LiAg2CuSe2 (P-6m2)

The starting structure is that of KCuSe (P6_3/mmc), with half of the Cu replaced by Li and K replaced by Ag in one ordered arrangement.

Structure relaxed by PBEsol in the program Quantum ESPRESSO. Relaxed separately: the machine-learned potential PET-OMAD-S.

Computing times, on virtual CPUs of a shared Intel Xeon (Granite Rapids) server
Method | k-points | One run
PBEsol (Quantum ESPRESSO) | 10×10×6 | not given
r2SCAN (our DFT code) | 10×10×6 | 2.3 min on 2 CPUs
HSEsol (our DFT code) | 6×6×4 | 1.9 min on 6 CPUs
PET-OMAD-S | n/a | under 1 s on 1 CPU
One run is the wall time to compute the 6-atom cell from scratch, at fixed geometry with those k-points, plus any analysis of its bands, orbitals and charges, which differs between methods.

A machine-learned potential finds that this structure, once disturbed, distorts and gains at least 61 meV per atom.

The crystal is hexagonal (P-6m2). Its primitive cell in extended XYZ format, in Å:
6
Lattice="4.4099 0 0 -2.2049 3.8191 0 0 0 5.81" pbc="T T T"
Li 0 0 2.905
Cu 0 2.546 0
Se 0 0 0
Se 0 2.546 2.905
Ag 2.205 1.273 4.37
Ag 2.205 1.273 1.44

At 0 K, PET-OMAD-S finds it unstable, with imaginary vibration at the zone centre (down to 74i cm⁻¹).

Property | PBEsol | PET-OMAD-S
Formation energy (eV/atom) | −0.259 | −0.251
Volume per atom (Å³) | 16.31 | 16.45

It has no band gap in PBEsol. PBE in the program VASP has no result, as it relaxes the crystal to another structure.